Relaxed structures: InAuO

In InAuO, every Au atom was replaced by Li, Na, Ag or Hg. Each began in the structure of InAuO, and the atoms and the lattice relaxed within its symmetry.

InAuO (Cmme), relaxed in PBEsol (VASP):
{"group": "Cmme", "cell": {"a": 6.2, "b": 8.485, "c": 4.494}, "sites": [["Au", "4f", 0.25, 0.25, 0.5], ["In", "4c", 0, 0, 0], ["O", "4g", 0, 0.25, 0.7862]]}

InHgO (Cmme), unstable to distortion according to a learned potential, relaxed in PBEsol (VASP) (doubtful):
{"group": "Cmme", "cell": {"a": 6.711, "b": 10.284, "c": 3.449}, "sites": [["Hg", "4f", 0.25, 0.25, 0.5], ["In", "4c", 0, 0, 0], ["O", "4g", 0, 0.25, 0.8837]]}
